Relaxed structures: Rh7Sn3

A uniaxial stress strained Rh7Sn3 along [010]. Positive strain is tensile. The atoms and the rest of the lattice relaxed, so that the only stress is the imposed one.

Rh7Sn3 (C2/m), relaxed in PBEsol (GPAW):
{"group": "C2/m", "cell": {"a": 14.211, "b": 4.027, "c": 5.557, "beta": 105.43}, "sites": [["Rh", "2a", 0, 0, 0], ["Rh", "4i", 0.096, 0.5, 0.3183], ["Rh", "4i", 0.1059, 0.5, 0.8182], ["Rh", "4i", 0.2033, 0, 0.6178], ["Sn", "2c", 0, 0, 0.5], ["Sn", "4i", 0.1917, 0, 0.1282]]}

Rh7Sn3 (C2/m), -3% uniaxial strain along [010], relaxed in r2SCAN (VASP):
{"group": "C2/m", "cell": {"a": 14.441, "b": 3.925, "c": 5.634, "beta": 105.28}, "sites": [["Rh", "2a", 0, 0, 0], ["Rh", "4i", 0.0972, 0.5, 0.3161], ["Rh", "4i", 0.104, 0.5, 0.8117], ["Rh", "4i", 0.2039, 0, 0.6165], ["Sn", "2c", 0, 0, 0.5], ["Sn", "4i", 0.1907, 0, 0.1247]]}

Rh7Sn3 (C2/m), -3% uniaxial strain along [010], relaxed in PBEsol (GPAW):
{"group": "C2/m", "cell": {"a": 14.387, "b": 3.907, "c": 5.612, "beta": 105.13}, "sites": [["Rh", "2a", 0, 0, 0], ["Rh", "4i", 0.0973, 0.5, 0.3162], ["Rh", "4i", 0.1038, 0.5, 0.8117], ["Rh", "4i", 0.2037, 0, 0.6157], ["Sn", "2c", 0, 0, 0.5], ["Sn", "4i", 0.1908, 0, 0.124]]}

Rh7Sn3 (C2/m), -1.5% uniaxial strain along [010], relaxed in r2SCAN (VASP):
{"group": "C2/m", "cell": {"a": 14.347, "b": 3.986, "c": 5.606, "beta": 105.42}, "sites": [["Rh", "2a", 0, 0, 0], ["Rh", "4i", 0.0966, 0.5, 0.3168], ["Rh", "4i", 0.105, 0.5, 0.8147], ["Rh", "4i", 0.2036, 0, 0.6172], ["Sn", "2c", 0, 0, 0.5], ["Sn", "4i", 0.1912, 0, 0.1267]]}

Rh7Sn3 (C2/m), -1.5% uniaxial strain along [010], relaxed in PBEsol (GPAW):
{"group": "C2/m", "cell": {"a": 14.291, "b": 3.967, "c": 5.585, "beta": 105.26}, "sites": [["Rh", "2a", 0, 0, 0], ["Rh", "4i", 0.0967, 0.5, 0.3169], ["Rh", "4i", 0.1049, 0.5, 0.8146], ["Rh", "4i", 0.2034, 0, 0.6163], ["Sn", "2c", 0, 0, 0.5], ["Sn", "4i", 0.1913, 0, 0.126]]}

Rh7Sn3 (C2/m), +1.5% uniaxial strain along [010], relaxed in r2SCAN (VASP):
{"group": "C2/m", "cell": {"a": 14.206, "b": 4.108, "c": 5.549, "beta": 105.86}, "sites": [["Rh", "2a", 0, 0, 0], ["Rh", "4i", 0.0949, 0.5, 0.3208], ["Rh", "4i", 0.1072, 0.5, 0.8235], ["Rh", "4i", 0.2034, 0, 0.6218], ["Sn", "2c", 0, 0, 0.5], ["Sn", "4i", 0.192, 0, 0.1321]]}

Rh7Sn3 (C2/m), +1.5% uniaxial strain along [010], relaxed in PBEsol (GPAW):
{"group": "C2/m", "cell": {"a": 14.146, "b": 4.088, "c": 5.529, "beta": 105.67}, "sites": [["Rh", "2a", 0, 0, 0], ["Rh", "4i", 0.0951, 0.5, 0.3207], ["Rh", "4i", 0.107, 0.5, 0.8232], ["Rh", "4i", 0.2034, 0, 0.6206], ["Sn", "2c", 0, 0, 0.5], ["Sn", "4i", 0.1921, 0, 0.1311]]}

Rh7Sn3 (C2/m), +3% uniaxial strain along [010], relaxed in r2SCAN (VASP):
{"group": "C2/m", "cell": {"a": 14.156, "b": 4.168, "c": 5.52, "beta": 106.26}, "sites": [["Rh", "2a", 0, 0, 0], ["Rh", "4i", 0.0934, 0.5, 0.3256], ["Rh", "4i", 0.1087, 0.5, 0.8321], ["Rh", "4i", 0.2037, 0, 0.6272], ["Sn", "2c", 0, 0, 0.5], ["Sn", "4i", 0.1923, 0, 0.137]]}

Rh7Sn3 (C2/m), +3% uniaxial strain along [010], relaxed in PBEsol (GPAW):
{"group": "C2/m", "cell": {"a": 14.095, "b": 4.148, "c": 5.501, "beta": 106.05}, "sites": [["Rh", "2a", 0, 0, 0], ["Rh", "4i", 0.0937, 0.5, 0.3253], ["Rh", "4i", 0.1085, 0.5, 0.8313], ["Rh", "4i", 0.2036, 0, 0.6256], ["Sn", "2c", 0, 0, 0.5], ["Sn", "4i", 0.1924, 0, 0.1357]]}

Rh7Sn3 (C2/m), +3% uniaxial strain along [010], other dimensions held, relaxed in r2SCAN (VASP):
{"group": "C2/m", "cell": {"a": 14.27, "b": 4.168, "c": 5.578, "beta": 105.61}, "sites": [["Rh", "2a", 0, 0, 0], ["Rh", "4i", 0.094, 0.5, 0.3237], ["Rh", "4i", 0.1083, 0.5, 0.8282], ["Rh", "4i", 0.2036, 0, 0.6241], ["Sn", "2c", 0, 0, 0.5], ["Sn", "4i", 0.1918, 0, 0.1354]]}

Rh7Sn3 (C2/m), +3% uniaxial strain along [010], other dimensions held, relaxed in PBEsol (GPAW):
{"group": "C2/m", "cell": {"a": 14.212, "b": 4.148, "c": 5.557, "beta": 105.44}, "sites": [["Rh", "2a", 0, 0, 0], ["Rh", "4i", 0.0942, 0.5, 0.3237], ["Rh", "4i", 0.1081, 0.5, 0.8279], ["Rh", "4i", 0.2036, 0, 0.6229], ["Sn", "2c", 0, 0, 0.5], ["Sn", "4i", 0.1919, 0, 0.1344]]}
